Relaxed structures: In3GaSe4

In In3GaSe4, a fraction x of the Ga atoms was replaced by Al. Every composition used one cell of 24 atoms with 3 of these sites, and the atoms and the lattice relaxed.

In3AlSe4 (P3m1), relaxed in PBE+D3(BJ) (GPAW):
{"group": "P3m1", "cell": {"a": 3.94, "c": 16.613}, "sites": [["Al", "1a", 0, 0, 0.6649], ["In", "1a", 0, 0, 0.8248], ["In", "1c", "2/3", "1/3", 0.1672], ["In", "1c", "2/3", "1/3", 0.3344], ["Se", "1a", 0, 0, 0.0873], ["Se", "1a", 0, 0, 0.4151], ["Se", "1c", "2/3", "1/3", 0.6008], ["Se", "1c", "2/3", "1/3", 0.9056]]}
